Relaxed structures: Ti2C

In Ti2C, one Ti atom in 16 was replaced by Mg or Pb. All runs used one cell of 24 atoms, in which the atoms and the lattice relaxed.

Mg substituting for Ti in Ti2C (I41/amd), 1 in 16, relaxed in r2SCAN:
24
Lattice="0 -4.3273 4.3273 0.0099 -4.316 -4.316 8.6329 -0.0098 -0.0098" pbc="T T T"
Ti 3.286 -3.315 -3.315
Ti 1.157 -5.455 -3.16
C 5.381 -3.245 -3.245
Ti 7.496 -3.193 -3.193
Ti 1.157 -7.487 -1.127
C 1.027 -5.402 -1.075
Ti 5.468 -3.179 -1.138
C 7.56 -3.247 -1.087
Ti 3.303 -1.069 -1.069
C 5.407 -1.087 -1.087
Ti 7.519 -1.137 -1.137
Mg 3.276 -5.367 -1.04
Ti 7.567 -5.353 -1.026
Ti 1.018 -3.303 -1.027
Ti 1.018 -5.355 1.024
Ti 7.608 -3.305 1.022
C 3.232 -1.088 1.021
Ti 5.336 -1.039 1.009
Ti 5.468 -5.465 1.148
C 7.56 -5.414 1.08
C 1.097 -3.247 1.08
Ti 3.197 -3.163 1.164
C 3.232 -3.306 3.24
Ti 5.336 -3.318 3.289

Mg substituting for Ti in Ti2C (I41/amd), 1 in 16, relaxed in PBEsol:
24
Lattice="0 -4.2913 4.2913 0.0098 -4.2801 -4.2801 8.5639 -0.0097 -0.0097" pbc="T T T"
Ti 3.256 -3.283 -3.283
C 5.34 -3.218 -3.218
Ti 7.44 -3.17 -3.17
Ti 1.144 -5.407 -3.139
Ti 1.144 -7.43 -1.116
C 1.02 -5.357 -1.066
Ti 5.42 -3.157 -1.125
C 7.499 -3.22 -1.078
Ti 3.272 -1.063 -1.063
C 5.363 -1.078 -1.078
Ti 7.46 -1.124 -1.124
Mg 3.257 -5.315 -1.024
Ti 7.504 -5.312 -1.021
Ti 1.013 -3.272 -1.021
Ti 1.013 -5.313 1.019
Ti 7.545 -3.274 1.017
C 3.207 -1.078 1.014
Ti 5.296 -1.033 1.005
Ti 5.42 -5.417 1.134
C 7.499 -5.369 1.071
C 1.086 -3.22 1.071
Ti 3.173 -3.143 1.149
C 3.207 -3.278 3.213
Ti 5.296 -3.287 3.258

Mg substituting for Ti in Ti2C (I41/amd), 1 in 16, relaxed in HSE06:
24
Lattice="0 -4.3058 4.3058 0.0097 -4.2944 -4.2944 8.5855 -0.0097 -0.0097" pbc="T T T"
Ti 3.271 -3.306 -3.306
C 5.349 -3.228 -3.228
Ti 7.449 -3.173 -3.173
Ti 1.15 -5.428 -3.141
Ti 1.15 -7.446 -1.122
C 1.024 -5.373 -1.067
Ti 5.438 -3.156 -1.135
C 7.518 -3.235 -1.078
Ti 3.287 -1.065 -1.065
C 5.377 -1.084 -1.084
Ti 7.476 -1.137 -1.137
Mg 3.266 -5.336 -1.03
Ti 7.528 -5.326 -1.02
Ti 1.009 -3.285 -1.021
Ti 1.009 -5.327 1.021
Ti 7.572 -3.288 1.018
C 3.211 -1.085 1.016
Ti 5.304 -1.029 0.996
Ti 5.438 -5.441 1.15
C 7.518 -5.384 1.071
C 1.094 -3.229 1.077
Ti 3.178 -3.147 1.159
C 3.211 -3.29 3.22
Ti 5.304 -3.31 3.277

Pb substituting for Ti in Ti2C (I41/amd), 1 in 16, relaxed in r2SCAN:
24
Lattice="0 -4.342 4.342 0.001 -4.3387 -4.3387 8.6862 -0.001 -0.001" pbc="T T T"
Ti 3.288 -3.344 -3.344
C 5.401 -3.264 -3.264
Ti 7.521 -3.214 -3.214
Ti 5.531 -3.168 -1.157
C 0.976 -5.453 -1.111
C 7.604 -3.257 -1.099
Ti 3.327 -1.078 -1.078
C 5.441 -1.089 -1.089
Ti 7.56 -1.14 -1.14
Ti 7.603 -5.369 -1.027
Ti 1.002 -3.33 -1.047
Pb 3.484 -5.173 -0.831
Ti 1.002 -5.389 1.012
Ti 7.654 -3.32 1.022
C 3.223 -1.102 0.982
Ti 5.355 -1.04 1.004
C 7.604 -5.441 1.085
C 1.088 -3.275 1.067
Ti 5.531 -5.499 1.174
Ti 3.191 -3.14 1.202
Ti 1.139 -1.163 1.151
C 3.223 -3.36 3.24
Ti 1.139 -3.191 3.179
Ti 5.355 -3.338 3.302

Pb substituting for Ti in Ti2C (I41/amd), 1 in 16, relaxed in PBEsol:
24
Lattice="0 -4.3072 4.3072 0.0013 -4.3035 -4.3035 8.6119 -0.0014 -0.0014" pbc="T T T"
Ti 3.257 -3.313 -3.313
C 5.356 -3.236 -3.236
Ti 7.461 -3.189 -3.189
C 0.975 -5.407 -1.099
C 7.539 -3.232 -1.089
Ti 5.477 -3.146 -1.143
Ti 3.295 -1.071 -1.071
C 5.394 -1.079 -1.079
Ti 7.497 -1.129 -1.129
Ti 7.537 -5.329 -1.022
Ti 0.998 -3.299 -1.039
Pb 3.444 -5.146 -0.839
Ti 0.998 -5.347 1.008
Ti 7.587 -3.291 1.017
C 3.2 -1.093 0.981
Ti 5.313 -1.033 0.999
C 7.539 -5.396 1.075
C 1.079 -3.248 1.059
Ti 1.125 -1.151 1.136
Ti 5.477 -5.45 1.161
Ti 3.17 -3.124 1.183
C 3.2 -3.326 3.215
Ti 1.125 -3.171 3.156
Ti 5.313 -3.308 3.274

Pb substituting for Ti in Ti2C (I41/amd), 1 in 16, relaxed in HSE06:
24
Lattice="0 -4.3193 4.3193 0.0017 -4.3161 -4.3161 8.6363 -0.0017 -0.0017" pbc="T T T"
Ti 3.276 -3.328 -3.328
C 5.373 -3.248 -3.248
Ti 7.475 -3.197 -3.197
Ti 5.499 -3.153 -1.154
C 0.981 -5.419 -1.1
C 7.56 -3.241 -1.096
Ti 3.307 -1.071 -1.071
C 5.407 -1.088 -1.088
Ti 7.511 -1.138 -1.138
Ti 7.566 -5.34 -1.021
Ti 0.993 -3.31 -1.036
Pb 3.453 -5.158 -0.839
Ti 0.993 -5.356 1.009
Ti 7.611 -3.307 1.012
C 3.207 -1.094 0.98
Ti 5.323 -1.033 0.992
C 7.56 -5.415 1.079
C 1.079 -3.257 1.062
Ti 5.499 -5.474 1.166
Ti 3.173 -3.12 1.199
Ti 1.137 -1.158 1.151
C 3.207 -3.339 3.226
Ti 1.137 -3.169 3.161
Ti 5.323 -3.327 3.286
